Relaxed structures: GeSiO4

The Si and Ge atoms of GeSiO4 were arranged in different patterns on the sites that they share. All patterns used one cell of 24 atoms with 8 of these sites, and the atoms and the lattice relaxed.

GeSiO4 (P1), C2 order with 75% unlike pairs, relaxed in PBE (GPAW) (doubtful):
24
Lattice="2.5198 -0.0381 4.498 -0.1259 8.5599 -0.0012 -7.5568 0.1116 4.4913" pbc="T T T"
Ge -2.157 8.117 1.476
O -1.681 3.792 1.879
O -0.912 8.138 2.736
O 0.73 4.706 2.757
O -4.308 4.781 2.754
Si 0.476 0.599 3.045
Si -4.562 0.674 3.042
O -0.035 2.143 3.081
O -5.074 2.217 3.078
Si -0.538 3.69 3.056
O -3.867 0.239 4.468
O 1.171 0.165 4.472
O -1.233 4.114 4.485
O -6.271 4.189 4.482
O -0.108 6.428 5.605
O -5.146 6.502 5.602
Ge -5.59 4.846 5.981
Ge -0.552 4.771 5.984
Ge -4.675 8.154 5.97
O -0.893 0.55 6.368
O -5.931 0.625 6.365
O -4.199 3.828 6.374
O -3.431 8.175 7.23
Si -3.056 3.727 7.55

GeSiO4 (P1), C2 order with 25% unlike pairs, relaxed in PBE (GPAW) (doubtful):
24
Lattice="2.5467 -0.1173 4.5287 -0.0076 8.4981 -0.2186 -7.6228 -0.1082 4.5137" pbc="T T T"
O -1.961 6.347 1.295
Si -2.357 7.943 1.302
O -1.461 3.558 1.65
O -1.363 0.211 2.582
O -4.003 4.844 2.625
O 1.082 4.84 2.632
O -4.5 2.054 2.946
Ge -0.2 3.63 2.901
Si -4.891 0.458 3.019
Si 0.193 0.454 3.027
O 0.585 2.049 2.953
O -6.101 4.137 4.397
O -1.016 4.132 4.405
O -4.662 -0.065 4.545
O 0.423 -0.07 4.552
O -4.499 6.234 5.816
Si -4.895 7.83 5.823
Ge -0.196 4.648 5.902
Ge -5.281 4.652 5.894
O -3.999 3.445 6.171
O -6.45 8.037 6.292
O -1.365 8.033 6.299
O -3.901 0.098 7.103
Ge -2.738 3.517 7.422
